Relaxed structures: W4S3Se5

Biaxial strain was applied to W4S3Se5 in the (0001) plane. Positive strain is tensile. The atoms and the rest of the lattice relaxed, so that the only stress is the imposed one.

W4S3Se5 (P3m1), relaxed in r2SCAN+D3(BJ):
{"group": "P3m1", "cell": {"a": 3.247, "c": 25.658}, "sites": [["S", "1b", "1/3", "2/3", 0.3121], ["S", "1b", "1/3", "2/3", 0.9365], ["S", "1c", "2/3", "1/3", 0.6886], ["Se", "1b", "1/3", "2/3", 0.4374], ["Se", "1b", "1/3", "2/3", 0.8112], ["Se", "1c", "2/3", "1/3", 0.0588], ["Se", "1c", "2/3", "1/3", 0.1899], ["Se", "1c", "2/3", "1/3", 0.5633], ["W", "1b", "1/3", "2/3", 0.1243], ["W", "1b", "1/3", "2/3", 0.6293], ["W", "1c", "2/3", "1/3", 0.3715], ["W", "1c", "2/3", "1/3", 0.8771]]}

W4S3Se5 (P3m1), relaxed in rVV10:
{"group": "P3m1", "cell": {"a": 3.298, "c": 25.849}, "sites": [["S", "1b", "1/3", "2/3", 0.3115], ["S", "1b", "1/3", "2/3", 0.937], ["S", "1c", "2/3", "1/3", 0.6893], ["Se", "1b", "1/3", "2/3", 0.438], ["Se", "1b", "1/3", "2/3", 0.8105], ["Se", "1c", "2/3", "1/3", 0.0579], ["Se", "1c", "2/3", "1/3", 0.1907], ["Se", "1c", "2/3", "1/3", 0.5628], ["W", "1b", "1/3", "2/3", 0.1243], ["W", "1b", "1/3", "2/3", 0.6296], ["W", "1c", "2/3", "1/3", 0.3713], ["W", "1c", "2/3", "1/3", 0.8772]]}

W4S3Se5 (P3m1), -2.4% biaxial strain in the (0001) plane, relaxed in r2SCAN+D3(BJ):
{"group": "P3m1", "cell": {"a": 3.169, "c": 25.904}, "sites": [["S", "1b", "1/3", "2/3", 0.3116], ["S", "1b", "1/3", "2/3", 0.9369], ["S", "1c", "2/3", "1/3", 0.6891], ["Se", "1b", "1/3", "2/3", 0.4379], ["Se", "1b", "1/3", "2/3", 0.8107], ["Se", "1c", "2/3", "1/3", 0.0582], ["Se", "1c", "2/3", "1/3", 0.1904], ["Se", "1c", "2/3", "1/3", 0.5629], ["W", "1b", "1/3", "2/3", 0.1243], ["W", "1b", "1/3", "2/3", 0.6293], ["W", "1c", "2/3", "1/3", 0.3715], ["W", "1c", "2/3", "1/3", 0.8771]]}

W4S3Se5 (P3m1), -2.4% biaxial strain in the (0001) plane, relaxed in rVV10:
{"group": "P3m1", "cell": {"a": 3.219, "c": 26.154}, "sites": [["S", "1b", "1/3", "2/3", 0.3111], ["S", "1b", "1/3", "2/3", 0.9373], ["S", "1c", "2/3", "1/3", 0.6897], ["Se", "1b", "1/3", "2/3", 0.4384], ["Se", "1b", "1/3", "2/3", 0.8101], ["Se", "1c", "2/3", "1/3", 0.0575], ["Se", "1c", "2/3", "1/3", 0.1911], ["Se", "1c", "2/3", "1/3", 0.5625], ["W", "1b", "1/3", "2/3", 0.1243], ["W", "1b", "1/3", "2/3", 0.6296], ["W", "1c", "2/3", "1/3", 0.3713], ["W", "1c", "2/3", "1/3", 0.8772]]}

W4S3Se5 (P3m1), -1.2% biaxial strain in the (0001) plane, relaxed in r2SCAN+D3(BJ):
{"group": "P3m1", "cell": {"a": 3.208, "c": 25.779}, "sites": [["S", "1b", "1/3", "2/3", 0.3119], ["S", "1b", "1/3", "2/3", 0.9367], ["S", "1c", "2/3", "1/3", 0.6889], ["Se", "1b", "1/3", "2/3", 0.4376], ["Se", "1b", "1/3", "2/3", 0.8109], ["Se", "1c", "2/3", "1/3", 0.0585], ["Se", "1c", "2/3", "1/3", 0.1902], ["Se", "1c", "2/3", "1/3", 0.5631], ["W", "1b", "1/3", "2/3", 0.1243], ["W", "1b", "1/3", "2/3", 0.6293], ["W", "1c", "2/3", "1/3", 0.3715], ["W", "1c", "2/3", "1/3", 0.8771]]}

W4S3Se5 (P3m1), -1.2% biaxial strain in the (0001) plane, relaxed in rVV10:
{"group": "P3m1", "cell": {"a": 3.259, "c": 25.999}, "sites": [["S", "1b", "1/3", "2/3", 0.3113], ["S", "1b", "1/3", "2/3", 0.9371], ["S", "1c", "2/3", "1/3", 0.6895], ["Se", "1b", "1/3", "2/3", 0.4382], ["Se", "1b", "1/3", "2/3", 0.8102], ["Se", "1c", "2/3", "1/3", 0.0577], ["Se", "1c", "2/3", "1/3", 0.1909], ["Se", "1c", "2/3", "1/3", 0.5626], ["W", "1b", "1/3", "2/3", 0.1243], ["W", "1b", "1/3", "2/3", 0.6296], ["W", "1c", "2/3", "1/3", 0.3713], ["W", "1c", "2/3", "1/3", 0.8772]]}

W4S3Se5 (P3m1), +1.2% biaxial strain in the (0001) plane, relaxed in r2SCAN+D3(BJ):
{"group": "P3m1", "cell": {"a": 3.286, "c": 25.539}, "sites": [["S", "1b", "1/3", "2/3", 0.3123], ["S", "1b", "1/3", "2/3", 0.9363], ["S", "1c", "2/3", "1/3", 0.6884], ["Se", "1b", "1/3", "2/3", 0.4371], ["Se", "1b", "1/3", "2/3", 0.8115], ["Se", "1c", "2/3", "1/3", 0.059], ["Se", "1c", "2/3", "1/3", 0.1896], ["Se", "1c", "2/3", "1/3", 0.5636], ["W", "1b", "1/3", "2/3", 0.1243], ["W", "1b", "1/3", "2/3", 0.6293], ["W", "1c", "2/3", "1/3", 0.3715], ["W", "1c", "2/3", "1/3", 0.8772]]}

W4S3Se5 (P3m1), +1.2% biaxial strain in the (0001) plane, relaxed in rVV10:
{"group": "P3m1", "cell": {"a": 3.338, "c": 25.704}, "sites": [["S", "1b", "1/3", "2/3", 0.3117], ["S", "1b", "1/3", "2/3", 0.9368], ["S", "1c", "2/3", "1/3", 0.6891], ["Se", "1b", "1/3", "2/3", 0.4379], ["Se", "1b", "1/3", "2/3", 0.8106], ["Se", "1c", "2/3", "1/3", 0.0581], ["Se", "1c", "2/3", "1/3", 0.1905], ["Se", "1c", "2/3", "1/3", 0.5629], ["W", "1b", "1/3", "2/3", 0.1243], ["W", "1b", "1/3", "2/3", 0.6296], ["W", "1c", "2/3", "1/3", 0.3713], ["W", "1c", "2/3", "1/3", 0.8772]]}

W4S3Se5 (P3m1), +2.4% biaxial strain in the (0001) plane, relaxed in r2SCAN+D3(BJ):
{"group": "P3m1", "cell": {"a": 3.325, "c": 25.424}, "sites": [["S", "1b", "1/3", "2/3", 0.3126], ["S", "1b", "1/3", "2/3", 0.936], ["S", "1c", "2/3", "1/3", 0.6881], ["Se", "1b", "1/3", "2/3", 0.4369], ["Se", "1b", "1/3", "2/3", 0.8117], ["Se", "1c", "2/3", "1/3", 0.0593], ["Se", "1c", "2/3", "1/3", 0.1894], ["Se", "1c", "2/3", "1/3", 0.5638], ["W", "1b", "1/3", "2/3", 0.1243], ["W", "1b", "1/3", "2/3", 0.6293], ["W", "1c", "2/3", "1/3", 0.3715], ["W", "1c", "2/3", "1/3", 0.8772]]}

W4S3Se5 (P3m1), +2.4% biaxial strain in the (0001) plane, relaxed in rVV10:
{"group": "P3m1", "cell": {"a": 3.377, "c": 25.563}, "sites": [["S", "1b", "1/3", "2/3", 0.3119], ["S", "1b", "1/3", "2/3", 0.9366], ["S", "1c", "2/3", "1/3", 0.6889], ["Se", "1b", "1/3", "2/3", 0.4377], ["Se", "1b", "1/3", "2/3", 0.8108], ["Se", "1c", "2/3", "1/3", 0.0583], ["Se", "1c", "2/3", "1/3", 0.1903], ["Se", "1c", "2/3", "1/3", 0.5631], ["W", "1b", "1/3", "2/3", 0.1243], ["W", "1b", "1/3", "2/3", 0.6296], ["W", "1c", "2/3", "1/3", 0.3713], ["W", "1c", "2/3", "1/3", 0.8773]]}

W4S3Se5 (P3m1), +2.4% biaxial strain in the (0001) plane, other dimensions held, relaxed in r2SCAN+D3(BJ):
{"group": "P3m1", "cell": {"a": 3.325, "c": 25.657}, "sites": [["S", "1b", "1/3", "2/3", 0.313], ["S", "1b", "1/3", "2/3", 0.9356], ["S", "1c", "2/3", "1/3", 0.6877], ["Se", "1b", "1/3", "2/3", 0.4363], ["Se", "1b", "1/3", "2/3", 0.8122], ["Se", "1c", "2/3", "1/3", 0.0598], ["Se", "1c", "2/3", "1/3", 0.1888], ["Se", "1c", "2/3", "1/3", 0.5643], ["W", "1b", "1/3", "2/3", 0.1243], ["W", "1b", "1/3", "2/3", 0.6293], ["W", "1c", "2/3", "1/3", 0.3714], ["W", "1c", "2/3", "1/3", 0.8772]]}

W4S3Se5 (P3m1), +2.4% biaxial strain in the (0001) plane, other dimensions held, relaxed in rVV10:
{"group": "P3m1", "cell": {"a": 3.377, "c": 25.849}, "sites": [["S", "1b", "1/3", "2/3", 0.3124], ["S", "1b", "1/3", "2/3", 0.936], ["S", "1c", "2/3", "1/3", 0.6883], ["Se", "1b", "1/3", "2/3", 0.437], ["Se", "1b", "1/3", "2/3", 0.8115], ["Se", "1c", "2/3", "1/3", 0.059], ["Se", "1c", "2/3", "1/3", 0.1896], ["Se", "1c", "2/3", "1/3", 0.5638], ["W", "1b", "1/3", "2/3", 0.1243], ["W", "1b", "1/3", "2/3", 0.6296], ["W", "1c", "2/3", "1/3", 0.3712], ["W", "1c", "2/3", "1/3", 0.8773]]}
